Relaxed structures: ZrTa2Si2

In ZrTa2Si2, every Ta atom was replaced by Ti, Nb or W. Each began in the structure of ZrTa2Si2, and the atoms and the lattice relaxed within its symmetry.

ZrTa2Si2 (P4/mbm), relaxed in rVV10 (Quantum ESPRESSO):
{"group": "P4/mbm", "cell": {"a": 6.929, "c": 3.506}, "sites": [["Si", "4g", 0.1253, 0.3747, 0], ["Ta", "4h", 0.1695, 0.6695, 0.5], ["Zr", "2a", 0, 0, 0]]}

ZrTa2Si2 (P4/mbm), relaxed in BEEF-vdW (VASP):
{"group": "P4/mbm", "cell": {"a": 6.902, "c": 3.497}, "sites": [["Si", "4g", 0.1251, 0.3749, 0], ["Ta", "4h", 0.1696, 0.6696, 0.5], ["Zr", "2a", 0, 0, 0]]}

ZrTa2Si2 (P4/mbm), relaxed in HSE06 (our DFT code):
{"group": "P4/mbm", "cell": {"a": 6.856, "c": 3.49}, "sites": [["Si", "4g", 0.125, 0.375, 0], ["Ta", "4h", 0.1699, 0.6699, 0.5], ["Zr", "2a", 0, 0, 0]]}

ZrTi2Si2 (P4/mbm), relaxed in BEEF-vdW (VASP):
{"group": "P4/mbm", "cell": {"a": 6.949, "c": 3.377}, "sites": [["Si", "4g", 0.1229, 0.3771, 0], ["Ti", "4h", 0.1723, 0.6723, 0.5], ["Zr", "2a", 0, 0, 0]]}

ZrTi2Si2 (P4/mbm), relaxed in r2SCAN+SOC (our DFT code):
{"group": "P4/mbm", "cell": {"a": 6.936, "c": 3.385}, "sites": [["Si", "4g", 0.1227, 0.3773, 0], ["Ti", "4h", 0.1721, 0.6721, 0.5], ["Zr", "2a", 0, 0, 0]]}

ZrTi2Si2 (P4/mbm), relaxed in HSE06 (our DFT code):
{"group": "P4/mbm", "cell": {"a": 6.903, "c": 3.386}, "sites": [["Si", "4g", 0.1235, 0.3765, 0], ["Ti", "4h", 0.1714, 0.6714, 0.5], ["Zr", "2a", 0, 0, 0]]}

ZrNb2Si2 (P4/mbm), relaxed in PBEsol (our DFT code):
{"group": "P4/mbm", "cell": {"a": 6.869, "c": 3.464}, "sites": [["Nb", "4h", 0.1706, 0.6706, 0.5], ["Si", "4g", 0.1249, 0.3751, 0], ["Zr", "2a", 0, 0, 0]]}

ZrNb2Si2 (P4/mbm), relaxed in rVV10 (Quantum ESPRESSO):
{"group": "P4/mbm", "cell": {"a": 6.951, "c": 3.514}, "sites": [["Nb", "4h", 0.1706, 0.6706, 0.5], ["Si", "4g", 0.1247, 0.3753, 0], ["Zr", "2a", 0, 0, 0]]}

ZrNb2Si2 (P4/mbm), relaxed in BEEF-vdW (VASP):
{"group": "P4/mbm", "cell": {"a": 6.919, "c": 3.5}, "sites": [["Nb", "4h", 0.1707, 0.6707, 0.5], ["Si", "4g", 0.1244, 0.3756, 0], ["Zr", "2a", 0, 0, 0]]}

ZrNb2Si2 (P4/mbm), relaxed in r2SCAN+SOC (our DFT code):
{"group": "P4/mbm", "cell": {"a": 6.904, "c": 3.498}, "sites": [["Nb", "4h", 0.1708, 0.6708, 0.5], ["Si", "4g", 0.1241, 0.3759, 0], ["Zr", "2a", 0, 0, 0]]}

ZrNb2Si2 (P4/mbm), relaxed in HSE06 (our DFT code):
{"group": "P4/mbm", "cell": {"a": 6.874, "c": 3.488}, "sites": [["Nb", "4h", 0.1708, 0.6708, 0.5], ["Si", "4g", 0.1245, 0.3755, 0], ["Zr", "2a", 0, 0, 0]]}

ZrW2Si2 (P4/mbm), unstable to distortion according to a learned potential, relaxed in PBEsol (our DFT code):
{"group": "P4/mbm", "cell": {"a": 6.962, "c": 3.189}, "sites": [["Si", "4g", 0.1357, 0.3643, 0], ["W", "4h", 0.1516, 0.6516, 0.5], ["Zr", "2a", 0, 0, 0]]}

ZrW2Si2 (P4/mbm), unstable to distortion according to a learned potential, relaxed in BEEF-vdW (VASP):
{"group": "P4/mbm", "cell": {"a": 7.004, "c": 3.234}, "sites": [["Si", "4g", 0.135, 0.365, 0], ["W", "4h", 0.1521, 0.6521, 0.5], ["Zr", "2a", 0, 0, 0]]}

ZrW2Si2 (P4/mbm), unstable to distortion according to a learned potential, relaxed in r2SCAN+SOC (our DFT code):
{"group": "P4/mbm", "cell": {"a": 6.959, "c": 3.231}, "sites": [["Si", "4g", 0.1336, 0.3664, 0], ["W", "4h", 0.1528, 0.6528, 0.5], ["Zr", "2a", 0, 0, 0]]}

ZrW2Si2 (P4/mbm), unstable to distortion according to a learned potential, relaxed in HSE06 (our DFT code):
{"group": "P4/mbm", "cell": {"a": 6.903, "c": 3.256}, "sites": [["Si", "4g", 0.1335, 0.3665, 0], ["W", "4h", 0.1536, 0.6536, 0.5], ["Zr", "2a", 0, 0, 0]]}

ZrW2Si2 (P4/mbm), held on the lattice of ZrTa2Si2, relaxed in r2SCAN (our DFT code):
{"group": "P4/mbm", "cell": {"a": 6.878, "c": 3.486}, "sites": [["Si", "4g", 0.1312, 0.3688, 0], ["W", "4h", 0.1541, 0.6541, 0.5], ["Zr", "2a", 0, 0, 0]]}

ZrW2Si2 (P4/mbm), held on the lattice of ZrTa2Si2, relaxed in PBEsol (our DFT code):
{"group": "P4/mbm", "cell": {"a": 6.85, "c": 3.46}, "sites": [["Si", "4g", 0.1328, 0.3672, 0], ["W", "4h", 0.1541, 0.6541, 0.5], ["Zr", "2a", 0, 0, 0]]}

ZrW2Si2 (P4/mbm), held on the lattice of ZrTa2Si2, relaxed in BEEF-vdW (VASP):
{"group": "P4/mbm", "cell": {"a": 6.902, "c": 3.497}, "sites": [["Si", "4g", 0.1323, 0.3677, 0], ["W", "4h", 0.1542, 0.6542, 0.5], ["Zr", "2a", 0, 0, 0]]}

ZrW2Si2 (P4/mbm), held on the lattice of ZrTa2Si2, relaxed in r2SCAN+SOC (our DFT code):
{"group": "P4/mbm", "cell": {"a": 6.877, "c": 3.484}, "sites": [["Si", "4g", 0.1315, 0.3685, 0], ["W", "4h", 0.154, 0.654, 0.5], ["Zr", "2a", 0, 0, 0]]}

ZrW2Si2 (P4/mbm), held on the lattice of ZrTa2Si2, relaxed in HSE06 (our DFT code):
{"group": "P4/mbm", "cell": {"a": 6.856, "c": 3.49}, "sites": [["Si", "4g", 0.1322, 0.3678, 0], ["W", "4h", 0.1536, 0.6536, 0.5], ["Zr", "2a", 0, 0, 0]]}
